Relaxed structures: SrInB2O6

In SrInB2O6, one In atom in 4 was replaced by Cd, Sn or Pb. All runs used one cell of 40 atoms, in which the atoms and the lattice relaxed.

SrInB2O6 (R-3), relaxed in r2SCAN:
{"group": "R-3", "cell": {"a": 5.005, "c": 17.286}, "sites": [["B", "6c", 0, 0, 0.2382], ["In", "3b", 0, 0, 0.5], ["O", "18f", 0.0323, 0.2877, 0.2406], ["Sr", "3a", 0, 0, 0]]}

SrInB2O6 (R-3), relaxed in HSE06:
{"group": "R-3", "cell": {"a": 4.999, "c": 17.389}, "sites": [["B", "6c", 0, 0, 0.2378], ["In", "3b", 0, 0, 0.5], ["O", "18f", 0.0313, 0.287, 0.2403], ["Sr", "3a", 0, 0, 0]]}

Cd substituting for In in SrInB2O6 (R-3), 1 in 4, relaxed in r2SCAN:
{"group": "R-3", "cell": {"a": 10.029, "c": 17.316}, "sites": [["B", "6c", 0, 0, 0.2618], ["B", "18f", 0.001, 0.4988, 0.262], ["Cd", "3a", 0, 0, 0], ["In", "9e", 0, 0.5, 0], ["O", "18f", 0.0144, 0.3704, 0.2606], ["O", "18f", 0.0169, 0.8729, 0.2595], ["O", "18f", 0.0231, 0.8168, 0.5915], ["O", "18f", 0.0375, 0.1936, 0.0742], ["Sr", "3b", 0, 0, 0.5], ["Sr", "9d", 0, 0.5, 0.5]]}

Cd substituting for In in SrInB2O6 (R-3), 1 in 4, relaxed in PBEsol:
{"group": "R-3", "cell": {"a": 10.007, "c": 17.25}, "sites": [["B", "6c", 0, 0, 0.262], ["B", "18f", 0.0006, 0.4987, 0.2621], ["Cd", "3a", 0, 0, 0], ["In", "9e", 0, 0.5, 0], ["O", "18f", 0.013, 0.3688, 0.2603], ["O", "18f", 0.0151, 0.8711, 0.2594], ["O", "18f", 0.0231, 0.8181, 0.5913], ["O", "18f", 0.036, 0.193, 0.0741], ["Sr", "3b", 0, 0, 0.5], ["Sr", "9d", 0, 0.5, 0.5]]}

Cd substituting for In in SrInB2O6 (R-3), 1 in 4, relaxed in HSE06:
{"group": "R-3", "cell": {"a": 10.015, "c": 17.338}, "sites": [["B", "6c", 0, 0, 0.262], ["B", "18f", 0.0004, 0.5034, 0.7372], ["Cd", "3a", 0, 0, 0], ["In", "9e", 0, 0.5, 0], ["O", "18f", 0.0128, 0.3689, 0.2613], ["O", "18f", 0.0172, 0.873, 0.2598], ["O", "18f", 0.0244, 0.8135, 0.59], ["O", "18f", 0.0361, 0.192, 0.0718], ["Sr", "3b", 0, 0, 0.5], ["Sr", "9d", 0, 0.5, 0.5]]}

Sn substituting for In in SrInB2O6 (R-3), 1 in 4, relaxed in r2SCAN:
{"group": "R-3", "cell": {"a": 9.984, "c": 17.177}, "sites": [["B", "6c", 0, 0, 0.2616], ["B", "18f", 0.0035, 0.5019, 0.7371], ["In", "9e", 0, 0.5, 0], ["O", "18f", 0.0145, 0.3715, 0.2596], ["O", "18f", 0.0158, 0.8718, 0.2591], ["O", "18f", 0.0238, 0.813, 0.5915], ["O", "18f", 0.0369, 0.1825, 0.0706], ["Sn", "3a", 0, 0, 0], ["Sr", "3b", 0, 0, 0.5], ["Sr", "9d", 0, 0.5, 0.5]]}

Sn substituting for In in SrInB2O6 (R-3), 1 in 4, relaxed in PBEsol:
{"group": "R-3", "cell": {"a": 9.967, "c": 17.123}, "sites": [["B", "6c", 0, 0, 0.2616], ["B", "18f", 0.0033, 0.5017, 0.737], ["In", "9e", 0, 0.5, 0], ["O", "18f", 0.0128, 0.3698, 0.2595], ["O", "18f", 0.0145, 0.8704, 0.2588], ["O", "18f", 0.0237, 0.8149, 0.5913], ["O", "18f", 0.0351, 0.1828, 0.071], ["Sn", "3a", 0, 0, 0], ["Sr", "3b", 0, 0, 0.5], ["Sr", "9d", 0, 0.5, 0.5]]}

Sn substituting for In in SrInB2O6 (R-3), 1 in 4, relaxed in HSE06:
{"group": "R-3", "cell": {"a": 9.969, "c": 17.266}, "sites": [["B", "6c", 0, 0, 0.2622], ["B", "18f", 0.0036, 0.5022, 0.7367], ["In", "9e", 0, 0.5, 0], ["O", "18f", 0.0141, 0.8712, 0.2597], ["O", "18f", 0.0149, 0.3715, 0.2595], ["O", "18f", 0.024, 0.8133, 0.5922], ["O", "18f", 0.0373, 0.1826, 0.0704], ["Sn", "3a", 0, 0, 0], ["Sr", "3b", 0, 0, 0.5], ["Sr", "9d", 0, 0.5, 0.5]]}

Pb substituting for In in SrInB2O6 (R-3), 1 in 4, relaxed in r2SCAN:
{"group": "R-3", "cell": {"a": 10.025, "c": 17.292}, "sites": [["B", "6c", 0, 0, 0.2614], ["B", "18f", 0.0012, 0.5, 0.2623], ["In", "9e", 0, 0.5, 0], ["O", "18f", 0.0144, 0.3712, 0.2605], ["O", "18f", 0.017, 0.873, 0.2588], ["O", "18f", 0.0229, 0.817, 0.5925], ["O", "18f", 0.0373, 0.1897, 0.0741], ["Pb", "3a", 0, 0, 0], ["Sr", "3b", 0, 0, 0.5], ["Sr", "9d", 0, 0.5, 0.5]]}

Pb substituting for In in SrInB2O6 (R-3), 1 in 4, relaxed in PBEsol:
{"group": "R-3", "cell": {"a": 10.01, "c": 17.236}, "sites": [["B", "6c", 0, 0, 0.2615], ["B", "18f", 0.0016, 0.5001, 0.2624], ["In", "9e", 0, 0.5, 0], ["O", "18f", 0.013, 0.3696, 0.2603], ["O", "18f", 0.0155, 0.8714, 0.2586], ["O", "18f", 0.0228, 0.8189, 0.5924], ["O", "18f", 0.036, 0.1903, 0.0745], ["Pb", "3a", 0, 0, 0], ["Sr", "3b", 0, 0, 0.5], ["Sr", "9d", 0, 0.5, 0.5]]}

Pb substituting for In in SrInB2O6 (R-3), 1 in 4, relaxed in HSE06:
{"group": "R-3", "cell": {"a": 10.007, "c": 17.367}, "sites": [["B", "6c", 0, 0, 0.2619], ["B", "18f", 0.0007, 0.4996, 0.2626], ["In", "9e", 0, 0.5, 0], ["O", "18f", 0.0146, 0.3712, 0.2605], ["O", "18f", 0.0156, 0.8725, 0.2593], ["O", "18f", 0.0232, 0.8167, 0.5928], ["O", "18f", 0.0375, 0.1889, 0.0736], ["Pb", "3a", 0, 0, 0], ["Sr", "3b", 0, 0, 0.5], ["Sr", "9d", 0, 0.5, 0.5]]}
